Relaxed structures: ZrAsBr

A second layer was laid on a sheet of ZrAsBr, in different stackings. The atoms and the in-plane lattice relaxed, and the threefold axis kept the layers from sliding.

A sheet of ZrAsBr, relaxed in PBE+D3(BJ) (VASP):
3
Lattice="3.7852 0 0 -1.8926 3.2781 0 0 0 16.2729" pbc="T T F"
As 0 0 6.502
Zr 0 2.185 7.911
Br 1.893 1.093 9.785

A sheet of ZrAsBr, two layers, parallel, As over As, relaxed in PBE+D3(BJ) (VASP):
6
Lattice="3.7752 0 0 -1.8876 3.2694 0 0 0 22.5635" pbc="T T F"
As 0 0 6.517
Zr 0 2.18 7.932
Br 1.888 1.09 9.798
As 0 0 12.756
Zr 0 2.18 14.174
Br 1.888 1.09 16.047

A sheet of ZrAsBr, two layers, parallel, As over Br, relaxed in PBE+D3(BJ) (VASP):
6
Lattice="3.7783 0 0 -1.8891 3.2721 0 0 0 23.2635" pbc="T T F"
As 0 0 6.613
Zr 0 2.181 8.026
Br 1.889 1.091 9.895
As 1.889 1.091 13.364
Zr 0 0 14.776
Br 0 2.181 16.65

A sheet of ZrAsBr, two layers, turned 180°, As over As, relaxed in PBE+D3(BJ) (VASP):
6
Lattice="3.7789 0 0 -1.8895 3.2727 0 0 0 22.5635" pbc="T T F"
As 0 0 6.426
Zr 0 2.182 7.838
Br 1.889 1.091 9.706
As 0 0 12.85
Zr 1.889 1.091 14.265
Br 0 2.182 16.138

A sheet of ZrAsBr, two layers, turned 180°, As over Br, relaxed in PBE+D3(BJ) (VASP):
6
Lattice="3.7778 0 0 -1.8889 3.2717 0 0 0 23.2635" pbc="T T F"
As 0 0 6.628
Zr 0 2.181 8.042
Br 1.889 1.091 9.91
As 1.889 1.091 13.349
Zr 0 2.181 14.761
Br 0 0 16.635
